Relaxed structures: SeO2

In SeO2, every Se atom was replaced by S or W. Each began in the structure of SeO2, and the atoms and the lattice relaxed within its symmetry.

SeO2 (C2/c), relaxed in optPBE-vdW (VASP):
{"group": "C2/c", "cell": {"a": 6.94, "b": 5.501, "c": 5.093, "beta": 100.1}, "sites": [["O", "8f", 0.1603, 0.0729, 0.119], ["Se", "4e", 0, 0.1279, 0.75]]}

SeO2 (C2/c), relaxed in r2SCAN+D3(BJ) (our DFT code) (doubtful: it relaxed to a cell whose proportions differ from the given one's by over 8%):
{"group": "C2/c", "cell": {"a": 7.104, "b": 5.13, "c": 4.976, "beta": 99.35}, "sites": [["O", "8f", 0.1526, 0.0755, 0.1159], ["Se", "4e", 0, 0.135, 0.75]]}

SeO2 (C2/c), relaxed in optB88-vdW (CP2K) (doubtful: it relaxed to a cell whose proportions differ from the given one's by over 8%):
{"group": "C2/c", "cell": {"a": 7.001, "b": 5.278, "c": 5.125, "beta": 100.1}, "sites": [["O", "8f", 0.1596, 0.0778, 0.1185], ["Se", "4e", 0, 0.1348, 0.75]]}

SO2 (C2/c), unstable to distortion according to a learned potential, relaxed in rVV10 (our DFT code) (doubtful):
{"group": "C2/c", "cell": {"a": 7.813, "b": 4.44, "c": 4.875, "beta": 97.6}, "sites": [["O", "8f", 0.1333, 0.0874, 0.6233], ["S", "4e", 0, 0.1222, 0.25]]}

SO2 (C2/c), unstable to distortion according to a learned potential, relaxed in optPBE-vdW (VASP):
{"group": "C2/c", "cell": {"a": 8.014, "b": 4.442, "c": 4.839, "beta": 97.74}, "sites": [["O", "8f", 0.1295, 0.0869, 0.6231], ["S", "4e", 0, 0.1222, 0.25]]}

SO2 (C2/c), unstable to distortion according to a learned potential, relaxed in r2SCAN+D3(BJ) (our DFT code):
{"group": "C2/c", "cell": {"a": 7.611, "b": 4.633, "c": 4.71, "beta": 97.69}, "sites": [["O", "8f", 0.1343, 0.0775, 0.1172], ["S", "4e", 0, 0.1206, 0.75]]}

SO2 (C2/c), unstable to distortion according to a learned potential, relaxed in HSE06+D3(BJ) (our DFT code) (doubtful: it relaxed to a cell whose proportions differ from the given one's by over 8%):
{"group": "C2/c", "cell": {"a": 7.697, "b": 4.64, "c": 4.648, "beta": 98.52}, "sites": [["O", "8f", 0.1312, 0.0762, 0.1158], ["S", "4e", 0, 0.1205, 0.75]]}

WO2 (C2/c), relaxed in rVV10 (our DFT code) (doubtful):
{"group": "C2/c", "cell": {"a": 5.686, "b": 5.737, "c": 4.806, "beta": 117.95}, "sites": [["O", "8f", 0.2499, 0.3603, 0.2603], ["W", "4e", 0, 0.105, 0.25]]}

WO2 (C2/c), relaxed in optPBE-vdW (VASP):
{"group": "C2/c", "cell": {"a": 5.679, "b": 5.734, "c": 4.789, "beta": 117.88}, "sites": [["O", "8f", 0.2499, 0.1399, 0.7395], ["W", "4e", 0, 0.1045, 0.25]]}

WO2 (C2/c), relaxed in r2SCAN+D3(BJ) (our DFT code):
{"group": "C2/c", "cell": {"a": 5.603, "b": 5.668, "c": 4.697, "beta": 117.77}, "sites": [["O", "8f", 0.2491, 0.36, 0.2589], ["W", "4e", 0, 0.1038, 0.25]]}

WO2 (C2/c), relaxed in HSE06+D3(BJ) (our DFT code):
{"group": "C2/c", "cell": {"a": 5.568, "b": 5.649, "c": 4.655, "beta": 117.6}, "sites": [["O", "8f", 0.2494, 0.3592, 0.26], ["W", "4e", 0, 0.1017, 0.25]]}

WO2 (C2/c), relaxed in optB88-vdW (CP2K):
{"group": "C2/c", "cell": {"a": 5.628, "b": 5.678, "c": 4.757, "beta": 118.14}, "sites": [["O", "8f", 0.2492, 0.3612, 0.2586], ["W", "4e", 0, 0.1062, 0.25]]}
